Relaxed structures: RhCu2

In RhCu2, every Cu atom was replaced by Ag or Ir. Each began in the structure of RhCu2, and the atoms and the lattice relaxed within its symmetry.

RhCu2 (I4/mmm), relaxed in r2SCAN (our DFT code):
{"group": "I4/mmm", "cell": {"a": 2.641, "c": 10.605}, "sites": [["Cu", "4e", 0, 0, 0.3285], ["Rh", "2a", 0, 0, 0]]}

RhCu2 (I4/mmm), relaxed in LDA (VASP):
{"group": "I4/mmm", "cell": {"a": 2.604, "c": 10.487}, "sites": [["Cu", "4e", 0, 0, 0.3284], ["Rh", "2a", 0, 0, 0]]}

RhCu2 (I4/mmm), relaxed in vdW-DF2 (VASP):
{"group": "I4/mmm", "cell": {"a": 2.757, "c": 11.073}, "sites": [["Cu", "4e", 0, 0, 0.3289], ["Rh", "2a", 0, 0, 0]]}

RhCu2 (I4/mmm), relaxed in r2SCAN+rVV10 (our DFT code):
{"group": "I4/mmm", "cell": {"a": 2.634, "c": 10.532}, "sites": [["Cu", "4e", 0, 0, 0.3283], ["Rh", "2a", 0, 0, 0]]}

RhCu2 (I4/mmm), relaxed in HSEsol (our DFT code):
{"group": "I4/mmm", "cell": {"a": 2.608, "c": 10.691}, "sites": [["Cu", "4e", 0, 0, 0.3292], ["Rh", "2a", 0, 0, 0]]}

RhCu2 (I4/mmm), relaxed in HSE06 (our DFT code):
{"group": "I4/mmm", "cell": {"a": 2.634, "c": 10.855}, "sites": [["Cu", "4e", 0, 0, 0.3297], ["Rh", "2a", 0, 0, 0]]}

RhAg2 (I4/mmm), spin-polarized, relaxed in PBEsol (our DFT code):
{"group": "I4/mmm", "cell": {"a": 2.736, "c": 12.434}, "sites": [["Ag", "4e", 0, 0, 0.3364], ["Rh", "2a", 0, 0, 0]]}

RhAg2 (I4/mmm), spin-polarized, relaxed in vdW-DF2 (VASP):
{"group": "I4/mmm", "cell": {"a": 2.876, "c": 13.296}, "sites": [["Ag", "4e", 0, 0, 0.3374], ["Rh", "2a", 0, 0, 0]]}

RhAg2 (I4/mmm), spin-polarized, relaxed in r2SCAN+rVV10 (our DFT code):
{"group": "I4/mmm", "cell": {"a": 2.743, "c": 12.581}, "sites": [["Ag", "4e", 0, 0, 0.3361], ["Rh", "2a", 0, 0, 0]]}

RhAg2 (I4/mmm), spin-polarized, relaxed in HSEsol (our DFT code):
{"group": "I4/mmm", "cell": {"a": 2.732, "c": 12.625}, "sites": [["Ag", "4e", 0, 0, 0.3363], ["Rh", "2a", 0, 0, 0]]}

RhAg2 (I4/mmm), spin-polarized, relaxed in HSE06 (our DFT code):
{"group": "I4/mmm", "cell": {"a": 2.775, "c": 12.801}, "sites": [["Ag", "4e", 0, 0, 0.3367], ["Rh", "2a", 0, 0, 0]]}

RhIr2 (I4/mmm), relaxed in LDA (VASP):
{"group": "I4/mmm", "cell": {"a": 2.688, "c": 11.41}, "sites": [["Ir", "4e", 0, 0, 0.3326], ["Rh", "2a", 0, 0, 0]]}

RhIr2 (I4/mmm), relaxed in vdW-DF2 (VASP):
{"group": "I4/mmm", "cell": {"a": 2.807, "c": 11.929}, "sites": [["Ir", "4e", 0, 0, 0.332], ["Rh", "2a", 0, 0, 0]]}

RhIr2 (I4/mmm), relaxed in r2SCAN+rVV10 (our DFT code):
{"group": "I4/mmm", "cell": {"a": 2.699, "c": 11.469}, "sites": [["Ir", "4e", 0, 0, 0.3319], ["Rh", "2a", 0, 0, 0]]}

RhIr2 (I4/mmm), relaxed in HSEsol (our DFT code):
{"group": "I4/mmm", "cell": {"a": 2.674, "c": 11.367}, "sites": [["Ir", "4e", 0, 0, 0.3316], ["Rh", "2a", 0, 0, 0]]}

RhIr2 (I4/mmm), relaxed in HSE06 (our DFT code):
{"group": "I4/mmm", "cell": {"a": 2.691, "c": 11.441}, "sites": [["Ir", "4e", 0, 0, 0.3315], ["Rh", "2a", 0, 0, 0]]}

RhIr2 (I4/mmm), held on the lattice of RhCu2, relaxed in r2SCAN (our DFT code):
{"group": "I4/mmm", "cell": {"a": 2.642, "c": 10.601}, "sites": [["Ir", "4e", 0, 0, 0.3332], ["Rh", "2a", 0, 0, 0]]}

RhIr2 (I4/mmm), held on the lattice of RhCu2, relaxed in PBEsol (our DFT code):
{"group": "I4/mmm", "cell": {"a": 2.621, "c": 10.629}, "sites": [["Ir", "4e", 0, 0, 0.3333], ["Rh", "2a", 0, 0, 0]]}

RhIr2 (I4/mmm), held on the lattice of RhCu2, relaxed in vdW-DF2 (VASP):
{"group": "I4/mmm", "cell": {"a": 2.757, "c": 11.074}, "sites": [["Ir", "4e", 0, 0, 0.3332], ["Rh", "2a", 0, 0, 0]]}

RhIr2 (I4/mmm), held on the lattice of RhCu2, relaxed in r2SCAN+rVV10 (our DFT code):
{"group": "I4/mmm", "cell": {"a": 2.635, "c": 10.53}, "sites": [["Ir", "4e", 0, 0, 0.3333], ["Rh", "2a", 0, 0, 0]]}

RhIr2 (I4/mmm), held on the lattice of RhCu2, relaxed in HSEsol (our DFT code):
{"group": "I4/mmm", "cell": {"a": 2.608, "c": 10.693}, "sites": [["Ir", "4e", 0, 0, 0.3329], ["Rh", "2a", 0, 0, 0]]}

RhIr2 (I4/mmm), held on the lattice of RhCu2, relaxed in HSE06 (our DFT code):
{"group": "I4/mmm", "cell": {"a": 2.633, "c": 10.861}, "sites": [["Ir", "4e", 0, 0, 0.3326], ["Rh", "2a", 0, 0, 0]]}
